Relaxed structures: In3Al3N2As4

In In3Al3N2As4, every In atom was replaced by Ga or Sb. Each began in the structure of In3Al3N2As4, and the atoms and the lattice relaxed within its symmetry.

In3Al3N2As4 (P3m1), relaxed in N12 (VASP):
{"group": "P3m1", "cell": {"a": 3.865, "c": 19.078}, "sites": [["Al", "1a", 0, 0, 0.4015], ["Al", "1b", "1/3", "2/3", 0.0545], ["Al", "1c", "2/3", "1/3", 0.2271], ["As", "1a", 0, 0, 0.0087], ["As", "1b", "1/3", "2/3", 0.1812], ["As", "1c", "2/3", "1/3", 0.3537], ["As", "1c", "2/3", "1/3", 0.81], ["In", "1a", 0, 0, 0.8726], ["In", "1b", "1/3", "2/3", 0.5289], ["In", "1c", "2/3", "1/3", 0.6713], ["N", "1a", 0, 0, 0.4985], ["N", "1b", "1/3", "2/3", 0.642]]}

In3Al3N2As4 (P3m1), relaxed in HSE06 (our DFT code):
{"group": "P3m1", "cell": {"a": 3.894, "c": 19.15}, "sites": [["Al", "1a", 0, 0, 0.4025], ["Al", "1b", "1/3", "2/3", 0.0531], ["Al", "1c", "2/3", "1/3", 0.2272], ["As", "1a", 0, 0, 0.0071], ["As", "1b", "1/3", "2/3", 0.1808], ["As", "1c", "2/3", "1/3", 0.3547], ["As", "1c", "2/3", "1/3", 0.8096], ["In", "1a", 0, 0, 0.8708], ["In", "1b", "1/3", "2/3", 0.5299], ["In", "1c", "2/3", "1/3", 0.6721], ["N", "1a", 0, 0, 0.4999], ["N", "1b", "1/3", "2/3", 0.6423]]}

In3Al3N2As4 (P3m1), relaxed in LDA (CP2K):
{"group": "P3m1", "cell": {"a": 3.855, "c": 19.049}, "sites": [["Al", "1a", 0, 0, 0.402], ["Al", "1b", "1/3", "2/3", 0.0538], ["Al", "1c", "2/3", "1/3", 0.2275], ["As", "1a", 0, 0, 0.0078], ["As", "1b", "1/3", "2/3", 0.1809], ["As", "1c", "2/3", "1/3", 0.3543], ["As", "1c", "2/3", "1/3", 0.8092], ["In", "1a", 0, 0, 0.8721], ["In", "1b", "1/3", "2/3", 0.5295], ["In", "1c", "2/3", "1/3", 0.6707], ["N", "1a", 0, 0, 0.4995], ["N", "1b", "1/3", "2/3", 0.6425]]}

Ga3Al3N2As4 (P3m1), unstable to distortion according to a learned potential, relaxed in r2SCAN (our DFT code):
{"group": "P3m1", "cell": {"a": 3.761, "c": 18.378}, "sites": [["Al", "1a", 0, 0, 0.4123], ["Al", "1b", "1/3", "2/3", 0.0419], ["Al", "1c", "2/3", "1/3", 0.2266], ["As", "1a", 0, 0, 0.9902], ["As", "1b", "1/3", "2/3", 0.1742], ["As", "1c", "2/3", "1/3", 0.3584], ["As", "1c", "2/3", "1/3", 0.8078], ["Ga", "1a", 0, 0, 0.8585], ["Ga", "1b", "1/3", "2/3", 0.5431], ["Ga", "1c", "2/3", "1/3", 0.6753], ["N", "1a", 0, 0, 0.5141], ["N", "1b", "1/3", "2/3", 0.6476]]}

Ga3Al3N2As4 (P3m1), unstable to distortion according to a learned potential, relaxed in PBEsol (our DFT code):
{"group": "P3m1", "cell": {"a": 3.747, "c": 18.458}, "sites": [["Al", "1a", 0, 0, 0.4137], ["Al", "1b", "1/3", "2/3", 0.0421], ["Al", "1c", "2/3", "1/3", 0.2272], ["As", "1a", 0, 0, 0.9894], ["As", "1b", "1/3", "2/3", 0.1738], ["As", "1c", "2/3", "1/3", 0.3583], ["As", "1c", "2/3", "1/3", 0.8069], ["Ga", "1a", 0, 0, 0.8583], ["Ga", "1b", "1/3", "2/3", 0.5433], ["Ga", "1c", "2/3", "1/3", 0.6742], ["N", "1a", 0, 0, 0.5151], ["N", "1b", "1/3", "2/3", 0.6476]]}

Ga3Al3N2As4 (P3m1), unstable to distortion according to a learned potential, relaxed in N12 (VASP):
{"group": "P3m1", "cell": {"a": 3.728, "c": 18.336}, "sites": [["Al", "1a", 0, 0, 0.4132], ["Al", "1b", "1/3", "2/3", 0.0429], ["Al", "1c", "2/3", "1/3", 0.2271], ["As", "1a", 0, 0, 0.9907], ["As", "1b", "1/3", "2/3", 0.1745], ["As", "1c", "2/3", "1/3", 0.3582], ["As", "1c", "2/3", "1/3", 0.8071], ["Ga", "1a", 0, 0, 0.8587], ["Ga", "1b", "1/3", "2/3", 0.5425], ["Ga", "1c", "2/3", "1/3", 0.6744], ["N", "1a", 0, 0, 0.5139], ["N", "1b", "1/3", "2/3", 0.6468]]}

Ga3Al3N2As4 (P3m1), unstable to distortion according to a learned potential, relaxed in HSE06 (our DFT code):
{"group": "P3m1", "cell": {"a": 3.759, "c": 18.405}, "sites": [["Al", "1a", 0, 0, 0.4125], ["Al", "1b", "1/3", "2/3", 0.0423], ["Al", "1c", "2/3", "1/3", 0.227], ["As", "1a", 0, 0, 0.9903], ["As", "1b", "1/3", "2/3", 0.1744], ["As", "1c", "2/3", "1/3", 0.3587], ["As", "1c", "2/3", "1/3", 0.8074], ["Ga", "1a", 0, 0, 0.8585], ["Ga", "1b", "1/3", "2/3", 0.5427], ["Ga", "1c", "2/3", "1/3", 0.6751], ["N", "1a", 0, 0, 0.5141], ["N", "1b", "1/3", "2/3", 0.6471]]}

Ga3Al3N2As4 (P3m1), unstable to distortion according to a learned potential, relaxed in LDA (CP2K):
{"group": "P3m1", "cell": {"a": 3.719, "c": 18.308}, "sites": [["Al", "1a", 0, 0, 0.4131], ["Al", "1b", "1/3", "2/3", 0.0423], ["Al", "1c", "2/3", "1/3", 0.227], ["As", "1a", 0, 0, 0.9902], ["As", "1b", "1/3", "2/3", 0.1741], ["As", "1c", "2/3", "1/3", 0.3582], ["As", "1c", "2/3", "1/3", 0.8072], ["Ga", "1a", 0, 0, 0.8588], ["Ga", "1b", "1/3", "2/3", 0.5428], ["Ga", "1c", "2/3", "1/3", 0.6744], ["N", "1a", 0, 0, 0.5144], ["N", "1b", "1/3", "2/3", 0.6476]]}

Sb3Al3N2As4 (P3m1), unstable to distortion according to a learned potential, relaxed in r2SCAN (our DFT code):
{"group": "P3m1", "cell": {"a": 3.954, "c": 19.947}, "sites": [["Al", "1a", 0, 0, 0.4014], ["Al", "1b", "1/3", "2/3", 0.0687], ["Al", "1c", "2/3", "1/3", 0.2344], ["As", "1a", 0, 0, 0.0274], ["As", "1b", "1/3", "2/3", 0.1924], ["As", "1c", "2/3", "1/3", 0.3576], ["As", "1c", "2/3", "1/3", 0.8037], ["N", "1a", 0, 0, 0.4983], ["N", "1b", "1/3", "2/3", 0.6199], ["Sb", "1a", 0, 0, 0.8801], ["Sb", "1b", "1/3", "2/3", 0.5151], ["Sb", "1c", "2/3", "1/3", 0.651]]}

Sb3Al3N2As4 (P3m1), unstable to distortion according to a learned potential, relaxed in PBEsol (our DFT code):
{"group": "P3m1", "cell": {"a": 3.943, "c": 19.738}, "sites": [["Al", "1a", 0, 0, 0.4032], ["Al", "1b", "1/3", "2/3", 0.0668], ["Al", "1c", "2/3", "1/3", 0.2344], ["As", "1a", 0, 0, 0.0242], ["As", "1b", "1/3", "2/3", 0.1915], ["As", "1c", "2/3", "1/3", 0.3587], ["As", "1c", "2/3", "1/3", 0.8006], ["N", "1a", 0, 0, 0.5011], ["N", "1b", "1/3", "2/3", 0.6225], ["Sb", "1a", 0, 0, 0.8785], ["Sb", "1b", "1/3", "2/3", 0.516], ["Sb", "1c", "2/3", "1/3", 0.6524]]}

Sb3Al3N2As4 (P3m1), unstable to distortion according to a learned potential, relaxed in N12 (VASP):
{"group": "P3m1", "cell": {"a": 3.918, "c": 19.662}, "sites": [["Al", "1a", 0, 0, 0.4036], ["Al", "1b", "1/3", "2/3", 0.0688], ["Al", "1c", "2/3", "1/3", 0.2354], ["As", "1a", 0, 0, 0.0266], ["As", "1b", "1/3", "2/3", 0.1931], ["As", "1c", "2/3", "1/3", 0.3592], ["As", "1c", "2/3", "1/3", 0.8019], ["N", "1a", 0, 0, 0.5005], ["N", "1b", "1/3", "2/3", 0.6194], ["Sb", "1a", 0, 0, 0.8786], ["Sb", "1b", "1/3", "2/3", 0.5132], ["Sb", "1c", "2/3", "1/3", 0.6498]]}

Sb3Al3N2As4 (P3m1), unstable to distortion according to a learned potential, relaxed in HSE06 (our DFT code):
{"group": "P3m1", "cell": {"a": 3.945, "c": 19.878}, "sites": [["Al", "1a", 0, 0, 0.4029], ["Al", "1b", "1/3", "2/3", 0.0684], ["Al", "1c", "2/3", "1/3", 0.235], ["As", "1a", 0, 0, 0.0261], ["As", "1b", "1/3", "2/3", 0.1924], ["As", "1c", "2/3", "1/3", 0.3587], ["As", "1c", "2/3", "1/3", 0.803], ["N", "1a", 0, 0, 0.5], ["N", "1b", "1/3", "2/3", 0.6194], ["Sb", "1a", 0, 0, 0.8795], ["Sb", "1b", "1/3", "2/3", 0.5146], ["Sb", "1c", "2/3", "1/3", 0.6501]]}

Sb3Al3N2As4 (P3m1), unstable to distortion according to a learned potential, relaxed in LDA (CP2K):
{"group": "P3m1", "cell": {"a": 3.926, "c": 19.683}, "sites": [["Al", "1a", 0, 0, 0.4017], ["Al", "1b", "1/3", "2/3", 0.0677], ["Al", "1c", "2/3", "1/3", 0.2341], ["As", "1a", 0, 0, 0.026], ["As", "1b", "1/3", "2/3", 0.1918], ["As", "1c", "2/3", "1/3", 0.3578], ["As", "1c", "2/3", "1/3", 0.8031], ["N", "1a", 0, 0, 0.4988], ["N", "1b", "1/3", "2/3", 0.6215], ["Sb", "1a", 0, 0, 0.8802], ["Sb", "1b", "1/3", "2/3", 0.5144], ["Sb", "1c", "2/3", "1/3", 0.6527]]}

Ga3Al3N2As4 (P3m1), held on the lattice of In3Al3N2As4, relaxed in r2SCAN (our DFT code):
{"group": "P3m1", "cell": {"a": 3.896, "c": 19.17}, "sites": [["Al", "1a", 0, 0, 0.4125], ["Al", "1b", "1/3", "2/3", 0.0419], ["Al", "1c", "2/3", "1/3", 0.2261], ["As", "1a", 0, 0, 0.9918], ["As", "1b", "1/3", "2/3", 0.175], ["As", "1c", "2/3", "1/3", 0.3583], ["As", "1c", "2/3", "1/3", 0.8094], ["Ga", "1a", 0, 0, 0.8588], ["Ga", "1b", "1/3", "2/3", 0.5438], ["Ga", "1c", "2/3", "1/3", 0.6755], ["N", "1a", 0, 0, 0.5113], ["N", "1b", "1/3", "2/3", 0.6455]]}

Ga3Al3N2As4 (P3m1), held on the lattice of In3Al3N2As4, relaxed in PBEsol (our DFT code):
{"group": "P3m1", "cell": {"a": 3.881, "c": 19.197}, "sites": [["Al", "1a", 0, 0, 0.4135], ["Al", "1b", "1/3", "2/3", 0.042], ["Al", "1c", "2/3", "1/3", 0.2266], ["As", "1a", 0, 0, 0.9911], ["As", "1b", "1/3", "2/3", 0.1747], ["As", "1c", "2/3", "1/3", 0.3582], ["As", "1c", "2/3", "1/3", 0.8087], ["Ga", "1a", 0, 0, 0.8587], ["Ga", "1b", "1/3", "2/3", 0.544], ["Ga", "1c", "2/3", "1/3", 0.6746], ["N", "1a", 0, 0, 0.5122], ["N", "1b", "1/3", "2/3", 0.6457]]}

Ga3Al3N2As4 (P3m1), held on the lattice of In3Al3N2As4, relaxed in N12 (VASP):
{"group": "P3m1", "cell": {"a": 3.865, "c": 19.078}, "sites": [["Al", "1a", 0, 0, 0.4122], ["Al", "1b", "1/3", "2/3", 0.0426], ["Al", "1c", "2/3", "1/3", 0.2259], ["As", "1a", 0, 0, 0.9926], ["As", "1b", "1/3", "2/3", 0.175], ["As", "1c", "2/3", "1/3", 0.3574], ["As", "1c", "2/3", "1/3", 0.8097], ["Ga", "1a", 0, 0, 0.8595], ["Ga", "1b", "1/3", "2/3", 0.5438], ["Ga", "1c", "2/3", "1/3", 0.6755], ["N", "1a", 0, 0, 0.5104], ["N", "1b", "1/3", "2/3", 0.6455]]}

Ga3Al3N2As4 (P3m1), held on the lattice of In3Al3N2As4, relaxed in HSE06 (our DFT code):
{"group": "P3m1", "cell": {"a": 3.894, "c": 19.15}, "sites": [["Al", "1a", 0, 0, 0.4125], ["Al", "1b", "1/3", "2/3", 0.0423], ["Al", "1c", "2/3", "1/3", 0.2265], ["As", "1a", 0, 0, 0.9918], ["As", "1b", "1/3", "2/3", 0.1753], ["As", "1c", "2/3", "1/3", 0.3588], ["As", "1c", "2/3", "1/3", 0.8088], ["Ga", "1a", 0, 0, 0.8588], ["Ga", "1b", "1/3", "2/3", 0.5433], ["Ga", "1c", "2/3", "1/3", 0.6753], ["N", "1a", 0, 0, 0.5115], ["N", "1b", "1/3", "2/3", 0.6451]]}

Ga3Al3N2As4 (P3m1), held on the lattice of In3Al3N2As4, relaxed in LDA (CP2K):
{"group": "P3m1", "cell": {"a": 3.855, "c": 19.05}, "sites": [["Al", "1a", 0, 0, 0.413], ["Al", "1b", "1/3", "2/3", 0.0421], ["Al", "1c", "2/3", "1/3", 0.2265], ["As", "1a", 0, 0, 0.9915], ["As", "1b", "1/3", "2/3", 0.1749], ["As", "1c", "2/3", "1/3", 0.3583], ["As", "1c", "2/3", "1/3", 0.8089], ["Ga", "1a", 0, 0, 0.8588], ["Ga", "1b", "1/3", "2/3", 0.5436], ["Ga", "1c", "2/3", "1/3", 0.6748], ["N", "1a", 0, 0, 0.5118], ["N", "1b", "1/3", "2/3", 0.6458]]}
